Relaxed structures: CaAl2Te4

In CaAl2Te4, every Ca atom was replaced by Mg, Sr or Ba. Each began in the structure of CaAl2Te4, and the atoms and the lattice relaxed within its symmetry.

CaAl2Te4 (I422), relaxed in r2SCAN (VASP):
{"group": "I422", "cell": {"a": 8.19, "c": 6.702}, "sites": [["Al", "4c", 0, 0.5, 0], ["Ca", "2a", 0, 0, 0], ["Te", "8j", 0.1751, 0.3249, 0.75]]}

MgAl2Te4 (I422), unstable to distortion according to a learned potential, relaxed in PBEsol (VASP):
{"group": "I422", "cell": {"a": 7.811, "c": 6.62}, "sites": [["Al", "4c", 0, 0.5, 0], ["Mg", "2a", 0, 0, 0], ["Te", "8j", 0.1858, 0.3142, 0.75]]}

SrAl2Te4 (I422), relaxed in r2SCAN (VASP):
{"group": "I422", "cell": {"a": 8.406, "c": 6.716}, "sites": [["Al", "4c", 0, 0.5, 0], ["Sr", "2a", 0, 0, 0], ["Te", "8j", 0.1707, 0.3293, 0.75]]}

BaAl2Te4 (I422), relaxed in r2SCAN (VASP):
{"group": "I422", "cell": {"a": 8.665, "c": 6.726}, "sites": [["Al", "4c", 0, 0.5, 0], ["Ba", "2a", 0, 0, 0], ["Te", "8j", 0.1656, 0.3344, 0.75]]}

SrAl2Te4 (I422), held on the lattice of CaAl2Te4, relaxed in r2SCAN (VASP):
{"group": "I422", "cell": {"a": 8.191, "c": 6.702}, "sites": [["Al", "4c", 0, 0.5, 0], ["Sr", "2a", 0, 0, 0], ["Te", "8j", 0.1743, 0.3257, 0.75]]}

SrAl2Te4 (I422), held on the lattice of CaAl2Te4, relaxed in PBEsol (VASP):
{"group": "I422", "cell": {"a": 7.998, "c": 6.634}, "sites": [["Al", "4c", 0, 0.5, 0], ["Sr", "2a", 0, 0, 0], ["Te", "8j", 0.1803, 0.3197, 0.75]]}
